Crystal record: WTeS6 (P4/mmm)

This crystal was built from WReS6 (P4/mmm; itself made from ReO3 by substitution) by replacing Re by Te.

How was it computed?
VASP relaxed the cell in PBEsol, with PBE PAW potentials (S, Te, W_sv), a 450 eV cutoff, Gaussian smearing of 0.1 eV. A copy was also relaxed with the machine-learned potential PET-MAD-S 1.6.

Computing times, on virtual CPUs of a shared server
Method | k-points | One run
PBEsol (VASP) | 9×9×4 | 3.7 min on 1 CPU
r2SCAN (VASP) | 9×9×4 | 5.2 min on 2 CPUs
PET-MAD-S 1.6 | n/a | under 1 s on 1 CPU
One run is the wall time to compute the 8-atom cell from scratch, at fixed geometry with those k-points, plus any analysis of its bands, orbitals and charges, which differs between methods.

A machine-learned potential finds that this structure, once disturbed, distorts and gains at least 516 meV per atom. The density of states is a broadened average over interpolated bands, and can be 20% or more from the value at the Fermi level itself. The formation energy's elemental references include the S8 molecule.

Where are the atoms?
The crystal is tetragonal, P4/mmm (No. 123), with a = 4.822 Å, c = 9.860 Å. Its sites are S 2f (0, 1/2, 0), 2g (0, 0, 0.231), 2e (0, 1/2, 1/2); W 1a (0, 0, 0); Te 1b (0, 0, 1/2).

What is known of its stability?
At 0 K, PET-MAD-S 1.6 finds it unstable, with imaginary vibration at the zone centre (down to 149i cm⁻¹). In PBEsol it is unstable against its elements.

What does the calculation predict?
Formation energy (eV/atom): PBEsol gives 0.442, PET-MAD-S 1.6 gives 0.400
Volume per atom (Å³): PBEsol gives 28.65, PET-MAD-S 1.6 gives 29.19
Bulk modulus (GPa): PET-MAD-S 1.6 gives 53
Density of states at E_F (states/eV per atom): PBEsol gives 0.70

It has no band gap in PBEsol, and the states at the Fermi level are mainly S p.